Relaxed structures: Cu2ZnSnS4

In Cu2ZnSnS4, one Sn atom in 5 was replaced by Si or Bi. All runs used one cell of 40 atoms, in which the atoms and the lattice relaxed.

Cu2ZnSnS4 (I-4), relaxed in HSE06:
{"group": "I-4", "cell": {"a": 5.455, "c": 10.875}, "sites": [["Cu", "2a", 0, 0, 0], ["Cu", "2d", 0, 0.5, 0.75], ["S", "8g", 0.2417, 0.2549, 0.878], ["Sn", "2c", 0, 0.5, 0.25], ["Zn", "2b", 0, 0, 0.5]]}

Si substituting for Sn in Cu2ZnSnS4 (I-4), 1 in 5, relaxed in r2SCAN:
{"group": "I-4", "cell": {"a": 12.028, "c": 10.745}, "sites": [["Cu", "2b", 0, 0, 0.5], ["Cu", "2d", 0, 0.5, 0.75], ["Cu", "8g", 0.0994, 0.303, 0.007], ["Cu", "8g", 0.1014, 0.7961, 0.2507], ["S", "8g", 0.0422, 0.1496, 0.3771], ["S", "8g", 0.0448, 0.6417, 0.1359], ["S", "8g", 0.0497, 0.6417, 0.6194], ["S", "8g", 0.0612, 0.1515, 0.8824], ["S", "8g", 0.2468, 0.2468, 0.6187], ["Si", "2c", 0, 0.5, 0.25], ["Sn", "8g", 0.0965, 0.7995, 0.7509], ["Zn", "2a", 0, 0, 0], ["Zn", "8g", 0.0976, 0.3034, 0.4934]]}

Si substituting for Sn in Cu2ZnSnS4 (I-4), 1 in 5, relaxed in PBEsol:
{"group": "I-4", "cell": {"a": 11.936, "c": 10.681}, "sites": [["Cu", "2b", 0, 0, 0.5], ["Cu", "2d", 0, 0.5, 0.75], ["Cu", "8g", 0.0994, 0.303, 0.0071], ["Cu", "8g", 0.1016, 0.7962, 0.2503], ["S", "8g", 0.04, 0.1496, 0.3778], ["S", "8g", 0.0446, 0.6437, 0.1352], ["S", "8g", 0.0499, 0.6399, 0.6186], ["S", "8g", 0.0633, 0.1517, 0.8835], ["S", "8g", 0.2449, 0.7531, 0.3818], ["Si", "2c", 0, 0.5, 0.25], ["Sn", "8g", 0.0963, 0.7997, 0.7509], ["Zn", "2a", 0, 0, 0], ["Zn", "8g", 0.0978, 0.3033, 0.4935]]}

Si substituting for Sn in Cu2ZnSnS4 (I-4), 1 in 5, relaxed in HSE06:
{"group": "I-4", "cell": {"a": 12.128, "c": 10.79}, "sites": [["Cu", "2b", 0, 0, 0.5], ["Cu", "2d", 0, 0.5, 0.75], ["Cu", "8g", 0.0992, 0.3028, 0.0069], ["Cu", "8g", 0.1011, 0.7962, 0.251], ["S", "8g", 0.045, 0.6395, 0.1366], ["S", "8g", 0.0455, 0.1495, 0.376], ["S", "8g", 0.0497, 0.6445, 0.6205], ["S", "8g", 0.0579, 0.1514, 0.8809], ["S", "8g", 0.2468, 0.2495, 0.6194], ["Si", "2c", 0, 0.5, 0.25], ["Sn", "8g", 0.0969, 0.7991, 0.751], ["Zn", "2a", 0, 0, 0], ["Zn", "8g", 0.0974, 0.3035, 0.4933]]}

Bi substituting for Sn in Cu2ZnSnS4 (I-4), 1 in 5, spin-polarized, relaxed in r2SCAN:
{"group": "I-4", "cell": {"a": 12.154, "c": 10.877}, "sites": [["Bi", "2c", 0, 0.5, 0.25], ["Cu", "2b", 0, 0, 0.5], ["Cu", "2d", 0, 0.5, 0.75], ["Cu", "8g", 0.0972, 0.8, 0.2485], ["Cu", "8g", 0.0991, 0.2988, 0.9961], ["S", "8g", 0.0433, 0.1508, 0.3806], ["S", "8g", 0.0496, 0.6437, 0.6222], ["S", "8g", 0.0546, 0.6685, 0.1084], ["S", "8g", 0.0554, 0.1482, 0.8761], ["S", "8g", 0.2387, 0.7476, 0.3769], ["Sn", "8g", 0.1026, 0.8004, 0.75], ["Zn", "2a", 0, 0, 0], ["Zn", "8g", 0.1026, 0.2982, 0.5041]]}

Bi substituting for Sn in Cu2ZnSnS4 (I-4), 1 in 5, spin-polarized, relaxed in PBEsol:
{"group": "I-4", "cell": {"a": 12.065, "c": 10.793}, "sites": [["Bi", "2c", 0, 0.5, 0.25], ["Cu", "2b", 0, 0, 0.5], ["Cu", "2d", 0, 0.5, 0.75], ["Cu", "8g", 0.0967, 0.7998, 0.2497], ["Cu", "8g", 0.1005, 0.2988, 0.9959], ["S", "8g", 0.0418, 0.1504, 0.3815], ["S", "8g", 0.0496, 0.6414, 0.6213], ["S", "8g", 0.0542, 0.6707, 0.1074], ["S", "8g", 0.0582, 0.1481, 0.8768], ["S", "8g", 0.2362, 0.7478, 0.3778], ["Sn", "8g", 0.1023, 0.8001, 0.7507], ["Zn", "2a", 0, 0, 0], ["Zn", "8g", 0.1027, 0.2985, 0.5038]]}

Bi substituting for Sn in Cu2ZnSnS4 (I-4), 1 in 5, spin-polarized, relaxed in HSE06:
{"group": "I-4", "cell": {"a": 12.225, "c": 10.943}, "sites": [["Bi", "2c", 0, 0.5, 0.25], ["Cu", "2b", 0, 0, 0.5], ["Cu", "2d", 0, 0.5, 0.75], ["Cu", "8g", 0.0986, 0.8003, 0.248], ["Cu", "8g", 0.0989, 0.2991, 0.9965], ["S", "8g", 0.0457, 0.1509, 0.379], ["S", "8g", 0.0495, 0.6468, 0.6232], ["S", "8g", 0.0524, 0.1486, 0.8759], ["S", "8g", 0.054, 0.6642, 0.1116], ["S", "8g", 0.243, 0.748, 0.376], ["Sn", "8g", 0.102, 0.8007, 0.7495], ["Zn", "2a", 0, 0, 0], ["Zn", "8g", 0.1019, 0.2976, 0.5042]]}
